Relaxed structures: Y2GaSi2

In Y2GaSi2, every Ga atom was replaced by Al, Zn or Ge. Each began in the structure of Y2GaSi2, and the atoms and the lattice relaxed within its symmetry.

Y2GaSi2 (Immm), relaxed in vdW-DF3-opt1 (Quantum ESPRESSO):
{"group": "Immm", "cell": {"a": 4.011, "b": 5.852, "c": 8.545}, "sites": [["Ga", "2b", 0, 0.5, 0.5], ["Si", "4g", 0, 0.2956, 0], ["Y", "4i", 0, 0, 0.284]]}

Y2GaSi2 (Immm), relaxed in optB88-vdW (VASP):
{"group": "Immm", "cell": {"a": 4.053, "b": 5.934, "c": 8.57}, "sites": [["Ga", "2b", 0, 0.5, 0.5], ["Si", "4g", 0, 0.2976, 0], ["Y", "4i", 0, 0, 0.2831]]}

Y2GaSi2 (Immm), relaxed in r2SCAN+D3(BJ)-ATM (our DFT code):
{"group": "Immm", "cell": {"a": 4.027, "b": 5.828, "c": 8.602}, "sites": [["Ga", "2b", 0, 0.5, 0.5], ["Si", "4g", 0, 0.2955, 0], ["Y", "4i", 0, 0, 0.2847]]}

Y2GaSi2 (Immm), relaxed in HSE06 (our DFT code):
{"group": "Immm", "cell": {"a": 4.052, "b": 5.82, "c": 8.622}, "sites": [["Ga", "2b", 0, 0.5, 0.5], ["Si", "4g", 0, 0.2949, 0], ["Y", "4i", 0, 0, 0.2859]]}

Y2GaSi2 (Immm), relaxed in HSE12s (our DFT code):
{"group": "Immm", "cell": {"a": 4.054, "b": 5.815, "c": 8.631}, "sites": [["Ga", "2b", 0, 0.5, 0.5], ["Si", "4g", 0, 0.2948, 0], ["Y", "4i", 0, 0, 0.2862]]}

Y2GaSi2 (Immm), relaxed in LDA (CP2K):
{"group": "Immm", "cell": {"a": 3.958, "b": 5.751, "c": 8.481}, "sites": [["Ga", "2b", 0, 0.5, 0.5], ["Si", "4g", 0, 0.2949, 0], ["Y", "4i", 0, 0, 0.2845]]}

Y2AlSi2 (Immm), relaxed in vdW-DF3-opt1 (Quantum ESPRESSO):
{"group": "Immm", "cell": {"a": 4.052, "b": 5.701, "c": 8.666}, "sites": [["Al", "2b", 0, 0.5, 0.5], ["Si", "4g", 0, 0.2893, 0], ["Y", "4i", 0, 0, 0.2891]]}

Y2AlSi2 (Immm), relaxed in optB88-vdW (VASP):
{"group": "Immm", "cell": {"a": 4.076, "b": 5.754, "c": 8.713}, "sites": [["Al", "2b", 0, 0.5, 0.5], ["Si", "4g", 0, 0.2902, 0], ["Y", "4i", 0, 0, 0.2883]]}

Y2AlSi2 (Immm), relaxed in r2SCAN+D3(BJ)-ATM (our DFT code):
{"group": "Immm", "cell": {"a": 4.066, "b": 5.67, "c": 8.726}, "sites": [["Al", "2b", 0, 0.5, 0.5], ["Si", "4g", 0, 0.2893, 0], ["Y", "4i", 0, 0, 0.2897]]}

Y2AlSi2 (Immm), relaxed in HSE06 (our DFT code):
{"group": "Immm", "cell": {"a": 4.085, "b": 5.679, "c": 8.724}, "sites": [["Al", "2b", 0, 0.5, 0.5], ["Si", "4g", 0, 0.2897, 0], ["Y", "4i", 0, 0, 0.2903]]}

Y2AlSi2 (Immm), relaxed in HSE12s (our DFT code):
{"group": "Immm", "cell": {"a": 4.08, "b": 5.691, "c": 8.724}, "sites": [["Al", "2b", 0, 0.5, 0.5], ["Si", "4g", 0, 0.2895, 0], ["Y", "4i", 0, 0, 0.2902]]}

Y2AlSi2 (Immm), relaxed in LDA (CP2K):
{"group": "Immm", "cell": {"a": 4.005, "b": 5.617, "c": 8.582}, "sites": [["Al", "2b", 0, 0.5, 0.5], ["Si", "4g", 0, 0.2895, 0], ["Y", "4i", 0, 0, 0.2894]]}

Y2ZnSi2 (Immm), relaxed in PBEsol (our DFT code) (doubtful: two programs disagree under PBEsol):
{"group": "Immm", "cell": {"a": 4.023, "b": 5.584, "c": 8.725}, "sites": [["Si", "4g", 0, 0.2846, 0], ["Y", "4i", 0, 0, 0.2924], ["Zn", "2b", 0, 0.5, 0.5]]}

Y2ZnSi2 (Immm), relaxed in vdW-DF3-opt1 (Quantum ESPRESSO):
{"group": "Immm", "cell": {"a": 4.032, "b": 5.629, "c": 8.708}, "sites": [["Si", "4g", 0, 0.2863, 0], ["Y", "4i", 0, 0, 0.2912], ["Zn", "2b", 0, 0.5, 0.5]]}

Y2ZnSi2 (Immm), relaxed in optB88-vdW (VASP):
{"group": "Immm", "cell": {"a": 4.085, "b": 5.722, "c": 8.717}, "sites": [["Si", "4g", 0, 0.2899, 0], ["Y", "4i", 0, 0, 0.2901], ["Zn", "2b", 0, 0.5, 0.5]]}

Y2ZnSi2 (Immm), relaxed in r2SCAN+D3(BJ)-ATM (our DFT code):
{"group": "Immm", "cell": {"a": 4.055, "b": 5.63, "c": 8.757}, "sites": [["Si", "4g", 0, 0.2871, 0], ["Y", "4i", 0, 0, 0.2918], ["Zn", "2b", 0, 0.5, 0.5]]}

Y2ZnSi2 (Immm), relaxed in HSE06 (our DFT code):
{"group": "Immm", "cell": {"a": 4.103, "b": 5.669, "c": 8.749}, "sites": [["Si", "4g", 0, 0.2894, 0], ["Y", "4i", 0, 0, 0.2923], ["Zn", "2b", 0, 0.5, 0.5]]}

Y2ZnSi2 (Immm), relaxed in HSE12s (our DFT code):
{"group": "Immm", "cell": {"a": 4.113, "b": 5.677, "c": 8.748}, "sites": [["Si", "4g", 0, 0.2899, 0], ["Y", "4i", 0, 0, 0.2924], ["Zn", "2b", 0, 0.5, 0.5]]}

Y2ZnSi2 (Immm), relaxed in LDA (CP2K):
{"group": "Immm", "cell": {"a": 3.98, "b": 5.552, "c": 8.646}, "sites": [["Si", "4g", 0, 0.2861, 0], ["Y", "4i", 0, 0, 0.2915], ["Zn", "2b", 0, 0.5, 0.5]]}

Y2GeSi2 (Immm), relaxed in PBEsol (our DFT code) (doubtful: two programs disagree under PBEsol):
{"group": "Immm", "cell": {"a": 3.966, "b": 6.045, "c": 8.351}, "sites": [["Ge", "2b", 0, 0.5, 0.5], ["Si", "4g", 0, 0.3033, 0], ["Y", "4i", 0, 0, 0.2771]]}

Y2GeSi2 (Immm), relaxed in vdW-DF3-opt1 (Quantum ESPRESSO):
{"group": "Immm", "cell": {"a": 3.988, "b": 6.11, "c": 8.334}, "sites": [["Ge", "2b", 0, 0.5, 0.5], ["Si", "4g", 0, 0.3049, 0], ["Y", "4i", 0, 0, 0.2759]]}

Y2GeSi2 (Immm), relaxed in optB88-vdW (VASP):
{"group": "Immm", "cell": {"a": 4.039, "b": 6.189, "c": 8.36}, "sites": [["Ge", "2b", 0, 0.5, 0.5], ["Si", "4g", 0, 0.3067, 0], ["Y", "4i", 0, 0, 0.2752]]}

Y2GeSi2 (Immm), relaxed in r2SCAN+D3(BJ)-ATM (our DFT code):
{"group": "Immm", "cell": {"a": 4.001, "b": 6.102, "c": 8.377}, "sites": [["Ge", "2b", 0, 0.5, 0.5], ["Si", "4g", 0, 0.3055, 0], ["Y", "4i", 0, 0, 0.2759]]}

Y2GeSi2 (Immm), relaxed in HSE06 (our DFT code):
{"group": "Immm", "cell": {"a": 4.014, "b": 6.12, "c": 8.384}, "sites": [["Ge", "2b", 0, 0.5, 0.5], ["Si", "4g", 0, 0.3051, 0], ["Y", "4i", 0, 0, 0.2765]]}

Y2GeSi2 (Immm), relaxed in HSE12s (our DFT code):
{"group": "Immm", "cell": {"a": 4.013, "b": 6.113, "c": 8.393}, "sites": [["Ge", "2b", 0, 0.5, 0.5], ["Si", "4g", 0, 0.305, 0], ["Y", "4i", 0, 0, 0.2767]]}

Y2GeSi2 (Immm), relaxed in LDA (CP2K):
{"group": "Immm", "cell": {"a": 3.927, "b": 6.006, "c": 8.272}, "sites": [["Ge", "2b", 0, 0.5, 0.5], ["Si", "4g", 0, 0.3041, 0], ["Y", "4i", 0, 0, 0.2764]]}
